Computed properties of MgSc2Sn2 (P4/mbm)

The starting structure is a calculated one from the Alexandria database (agm002161237).

Structure relaxed by r2SCAN in our DFT code. Also run on that structure: the hybrid HSE06 (our DFT code). Relaxed separately: PBEsol (our DFT code) and the machine-learned potential PET-MAD-S 1.6.

Computing times, on virtual CPUs of a shared AMD EPYC server
Method | k-points | One run
r2SCAN (our DFT code) | 4×4×7 | 40 s on 1 CPU
r2SCAN (VASP) | 4×4×7 | not given
PBEsol (our DFT code) | 4×4×7 | 21 s on 1 CPU
OFR2 (VASP) | 4×4×7 | not given
r2SCAN+rVV10 (our DFT code) | 4×4×7 | 22 s on 1 CPU
v2-sregTM (VASP) | 4×4×7 | not given
HSE06 (our DFT code) | 4×4×7 | 81 s on 4 CPUs
PET-MAD-S 1.6 | n/a | under 1 s on 1 CPU
One run is the wall time to compute the 10-atom cell from scratch, at fixed geometry with those k-points, plus any analysis of its bands, orbitals and charges, which differs between methods.

HSE06 tends to make a metal's bands too wide and its moments too large, so a GGA is often nearer to measurement. The density of states is a broadened average over interpolated bands, and can be 20% or more from the value at the Fermi level itself.

The crystal is tetragonal (P4/mbm). Its primitive cell in POSCAR format:
MgSc2Sn2
1.0
7.4455 0 0
0 7.4455 0
0 0 4.2039
Mg Sc Sn
2 4 4
Direct
0 0 0.5
0.5 0.5 0.5
0.1728 0.6728 0
0.8272 0.3272 0
0.3272 0.1728 0
0.6728 0.8272 0
0.3667 0.8667 0.5
0.6333 0.1333 0.5
0.1333 0.3667 0.5
0.8667 0.6333 0.5

Formation energy (eV/atom): r2SCAN gives −0.567, PBEsol gives −0.564, PET-MAD-S 1.6 gives −0.555
Volume per atom (Å³): r2SCAN gives 23.30, PBEsol gives 22.70, PET-MAD-S 1.6 gives 23.37
Bulk modulus (GPa): PBEsol gives 70, PET-MAD-S 1.6 gives 67
Density of states at E_F (states/eV per atom): r2SCAN gives 0.37, HSE06 gives 0.30, PBEsol gives 0.44
Shear modulus (GPa): PBEsol gives 46, PET-MAD-S 1.6 gives 41
Debye temperature from elasticity (K): PBEsol gives 350, PET-MAD-S 1.6 gives 330
Highest phonon at Γ (cm⁻¹): PBEsol gives 264, PET-MAD-S 1.6 gives 266

It has no band gap in r2SCAN, and the states at the Fermi level are mainly Sc d. It has none in HSE06 either.

At 0 K, PBEsol finds no imaginary vibration at the zone centre.